Crystal record: TiTaNbC3 (P-3m1)

TiTaNbC3 was derived from TiTaNbC3 (P3m1; itself made from TaC by substitution) by rearranging the Ti and Nb atoms into a pattern of space group P-3m1.

Method
We optimised the atoms and lattice with plane-wave PBEsol in Quantum ESPRESSO, keeping the symmetry. For comparison we relaxed it with the machine-learned potential PET-OMat-S.

Computing times, on virtual CPUs of a shared server
Method | k-points | One run
PBEsol (Quantum ESPRESSO) | 11×11×2 | 3.7 min on 8 CPUs
revTPSS (VASP) | 11×11×2 | not given
PET-OMat-S | n/a | under 1 s on 1 CPU
One run is the wall time to compute the 12-atom cell from scratch, at fixed geometry with those k-points, plus any analysis of its bands, orbitals and charges, which differs between methods.

The density of states is a broadened average over interpolated bands, and can be 20% or more from the value at the Fermi level itself. The formation energy's elemental references include diamond-cubic C.

Properties
Formation energy (eV/atom): PBEsol gives −0.778, PET-OMat-S gives −0.713
Volume per atom (Å³): PBEsol gives 10.63, PET-OMat-S gives 10.97
Bulk modulus (GPa): PET-OMat-S gives 279
Density of states within 0.4 eV of E_F (states/eV per atom): PBEsol gives 0.31

It has no band gap in PBEsol, and the states at the Fermi level are mainly Nb d, Ti d and Ta d.

Stability
At 0 K, PET-OMat-S finds no imaginary vibration in a supercell of 48 atoms.

Structure
The crystal is trigonal (P-3m1). Its primitive cell in extended XYZ format, in Å:
12
Lattice="3.1127 0 0 -1.5564 2.6957 0 0 0 15.2034" pbc="T T T"
C 0 1.797 6.326
C 0 1.797 13.932
C 0 0 3.73
C 0 0 11.474
C 1.556 0.899 1.272
C 1.556 0.899 8.878
Ti 0 1.797 2.521
Ti 1.556 0.899 12.682
Nb 0 1.797 10.19
Nb 1.556 0.899 5.013
Ta 0 0 0
Ta 0 0 7.602